Relaxed structures: Zn5S3Se2

One point defect at a time was put into Zn5S3Se2: S vacancy (site 3 of 3); Zn vacancy (site 4 of 5). The perfect cell has 30 atoms. Its lattice was held, and the atoms relaxed.

Zn5S3Se2 (Cm), relaxed in PBEsol (VASP):
{"group": "Cm", "cell": {"a": 6.695, "b": 3.865, "c": 15.985, "beta": 98.03}, "sites": [["S", "2a", 0.0174, 0.5, 0.5506], ["S", "2a", 0.0487, 0, 0.1471], ["S", "2a", 0.318, 0, 0.954], ["Se", "2a", 0.2818, 0.5, 0.3471], ["Se", "2a", 0.4172, 0.5, 0.7505], ["Zn", "2a", 0.2306, 0.5, 0.1928], ["Zn", "2a", 0.2695, 0, 0.8075], ["Zn", "2a", 0.3661, 0.5, 0.5963], ["Zn", "2a", 0.4674, 0, 0.404], ["Zn", "2a", 0.5, 0.5, 0.0001]]}

A neutral S vacancy (site 3 of 3) in Zn5S3Se2 (Cm), 30-atom cell, relaxed in PBEsol (VASP):
29
Lattice="0 6.6948 0 5.7979 3.3474 0 -1.9326 -1.1158 -15.8282" pbc="T T T"
Zn 3.663 2.115 -15.348
S 0.009 2.335 -13.515
S 2.026 5.535 -13.515
Zn 2.25 3.066 -13.034
Zn 3.781 7.111 -13.034
Zn 0.452 0.261 -12.641
Se 2.025 3.345 -10.509
Se 3.909 6.777 -10.509
Se 0.065 0.037 -10.3
Zn 0.072 4.427 -9.529
Zn 3.87 4.544 -9.529
Zn 2.046 1.181 -9.429
S 0.01 4.449 -7.177
S 3.858 4.479 -7.177
S 1.958 1.131 -7.113
Zn -0.003 -0.002 -6.44
Zn 1.934 3.366 -6.356
Zn 3.882 6.687 -6.356
Se -0.059 -0.034 -3.981
Se 1.859 3.324 -3.89
Se 3.808 6.643 -3.89
Zn -0.063 2.148 -2.955
Zn 3.822 2.207 -3.022
Zn 1.829 5.566 -2.955
S 3.78 2.183 -0.695
S 5.682 5.426 -0.611
S 1.742 5.555 -0.611
Zn 1.824 3.271 -0.008
Zn 3.745 6.639 -0.008

A neutral Zn vacancy (site 4 of 5) in Zn5S3Se2 (Cm), 30-atom cell, spin-polarized, relaxed in PBEsol (VASP):
29
Lattice="0 6.6948 0 5.7979 3.3474 0 -1.9326 -1.1158 -15.8282" pbc="T T T"
Zn -0.002 2.23 -15.727
Zn 3.863 2.231 -15.727
Zn 1.931 5.578 -15.731
S 1.938 5.582 -13.452
S -0.005 2.236 -13.448
S 3.866 8.92 -13.448
Zn 0.001 0.001 -12.865
Zn 1.934 3.348 -12.865
Se 3.868 6.697 -10.561
Se 0.003 0.002 -10.345
Se 1.935 3.349 -10.345
Zn -0.075 4.42 -9.474
Zn 3.868 4.556 -9.474
Zn 2.014 7.767 -9.474
S -0.009 4.458 -7.131
S 3.864 4.472 -7.131
S 1.939 7.805 -7.131
Zn -0.002 -0.001 -6.415
Zn 1.931 3.346 -6.415
Zn 3.863 6.694 -6.387
Se 0 0.001 -3.956
Se 1.933 3.347 -3.956
Se 3.864 6.694 -3.938
Zn 0.004 2.23 -3.002
Zn 3.866 2.236 -3.002
Zn 1.927 5.576 -3.002
S 0 2.234 -0.705
S 1.926 5.575 -0.705
S 3.868 8.925 -0.705
